Relaxed structures: PdAl

In PdAl, every Al atom was replaced by Zn, Ga or Sn. Each began in the structure of PdAl, and the atoms and the lattice relaxed within its symmetry.

PdAl (P213), relaxed in TM (VASP):
{"group": "P2_13", "cell": {"a": 4.851}, "sites": [["Al", "4a", 0.0949, 0.5949, 0.9051], ["Pd", "4a", 0.1023, 0.1023, 0.1023]]}

PdZn (P213), relaxed in r2SCAN (our DFT code):
{"group": "P2_13", "cell": {"a": 4.86}, "sites": [["Pd", "4a", 0.0979, 0.0979, 0.0979], ["Zn", "4a", 0.0951, 0.5951, 0.9049]]}

PdZn (P213), relaxed in PBEsol (our DFT code):
{"group": "P2_13", "cell": {"a": 4.833}, "sites": [["Pd", "4a", 0.0982, 0.0982, 0.0982], ["Zn", "4a", 0.0954, 0.5954, 0.9046]]}

PdZn (P213), relaxed in r2SCAN+rVV10 (our DFT code):
{"group": "P2_13", "cell": {"a": 4.838}, "sites": [["Pd", "4a", 0.0977, 0.0977, 0.0977], ["Zn", "4a", 0.0953, 0.5953, 0.9047]]}

PdZn (P213), relaxed in HSE06 (our DFT code):
{"group": "P2_13", "cell": {"a": 4.891}, "sites": [["Pd", "4a", 0.0975, 0.0975, 0.0975], ["Zn", "4a", 0.0944, 0.5944, 0.9056]]}

PdGa (P213), relaxed in r2SCAN+rVV10 (our DFT code):
{"group": "P2_13", "cell": {"a": 4.883}, "sites": [["Ga", "4a", 0.0933, 0.5933, 0.9067], ["Pd", "4a", 0.107, 0.107, 0.107]]}

PdGa (P213), relaxed in TM (VASP):
{"group": "P2_13", "cell": {"a": 4.883}, "sites": [["Ga", "4a", 0.093, 0.593, 0.907], ["Pd", "4a", 0.106, 0.106, 0.106]]}

PdSn (P213), relaxed in r2SCAN (our DFT code):
{"group": "P2_13", "cell": {"a": 5.31}, "sites": [["Pd", "4a", 0.0979, 0.0979, 0.0979], ["Sn", "4a", 0.0916, 0.5916, 0.9084]]}

PdSn (P213), relaxed in PBEsol (our DFT code):
{"group": "P2_13", "cell": {"a": 5.274}, "sites": [["Pd", "4a", 0.0979, 0.0979, 0.0979], ["Sn", "4a", 0.0915, 0.5915, 0.9085]]}

PdSn (P213), relaxed in LDA (Quantum ESPRESSO):
{"group": "P2_13", "cell": {"a": 5.227}, "sites": [["Pd", "4a", 0.0973, 0.0973, 0.0973], ["Sn", "4a", 0.0911, 0.5911, 0.9089]]}

PdSn (P213), relaxed in r2SCAN+rVV10 (our DFT code):
{"group": "P2_13", "cell": {"a": 5.283}, "sites": [["Pd", "4a", 0.0983, 0.0983, 0.0983], ["Sn", "4a", 0.092, 0.592, 0.908]]}

PdSn (P213), relaxed in TM (VASP):
{"group": "P2_13", "cell": {"a": 5.266}, "sites": [["Pd", "4a", 0.0998, 0.0998, 0.0998], ["Sn", "4a", 0.0944, 0.5944, 0.9056]]}

PdSn (P213), relaxed in HSE06 (our DFT code):
{"group": "P2_13", "cell": {"a": 5.3}, "sites": [["Pd", "4a", 0.1016, 0.1016, 0.1016], ["Sn", "4a", 0.0927, 0.5927, 0.9073]]}

PdGa (P213), held on the lattice of PdAl, relaxed in r2SCAN (our DFT code):
{"group": "P2_13", "cell": {"a": 4.864}, "sites": [["Ga", "4a", 0.0935, 0.5935, 0.9065], ["Pd", "4a", 0.1063, 0.1063, 0.1063]]}

PdGa (P213), held on the lattice of PdAl, relaxed in PBEsol (our DFT code):
{"group": "P2_13", "cell": {"a": 4.85}, "sites": [["Ga", "4a", 0.0935, 0.5935, 0.9065], ["Pd", "4a", 0.1063, 0.1063, 0.1063]]}

PdGa (P213), held on the lattice of PdAl, relaxed in r2SCAN+rVV10 (our DFT code):
{"group": "P2_13", "cell": {"a": 4.851}, "sites": [["Ga", "4a", 0.0937, 0.5937, 0.9063], ["Pd", "4a", 0.106, 0.106, 0.106]]}

PdGa (P213), held on the lattice of PdAl, relaxed in TM (VASP):
{"group": "P2_13", "cell": {"a": 4.851}, "sites": [["Ga", "4a", 0.0933, 0.5933, 0.9067], ["Pd", "4a", 0.1049, 0.1049, 0.1049]]}

PdGa (P213), held on the lattice of PdAl, relaxed in HSE06 (our DFT code):
{"group": "P2_13", "cell": {"a": 4.864}, "sites": [["Ga", "4a", 0.0929, 0.5929, 0.9071], ["Pd", "4a", 0.1075, 0.1075, 0.1075]]}
